Relaxed structures: BeCo

In BeCo, one Be atom in 16 was replaced by Fe or Ga. All runs used one cell of 32 atoms, in which the atoms and the lattice relaxed.

Fe substituting for Be in BeCo (Pm-3m), 1 in 16, spin-polarized, relaxed in PBE (VASP):
{"group": "Fm-3m", "cell": {"a": 10.427}, "sites": [["Be", "4b", 0, 0, 0.5], ["Be", "8c", 0.25, 0.25, 0.25], ["Be", "24d", 0, 0.25, 0.25], ["Be", "24e", 0, 0, 0.2494], ["Co", "32f", 0.1249, 0.1249, 0.3751], ["Co", "32f", 0.1275, 0.1275, 0.1275], ["Fe", "4a", 0, 0, 0]]}

Ga substituting for Be in BeCo (Pm-3m), 1 in 16, spin-polarized, relaxed in PBE (VASP):
{"group": "Fm-3m", "cell": {"a": 10.458}, "sites": [["Be", "4b", 0, 0, 0.5], ["Be", "8c", 0.25, 0.25, 0.25], ["Be", "24d", 0, 0.25, 0.25], ["Be", "24e", 0, 0, 0.2507], ["Co", "32f", 0.1245, 0.1245, 0.3755], ["Co", "32f", 0.1294, 0.1294, 0.1294], ["Ga", "4a", 0, 0, 0]]}
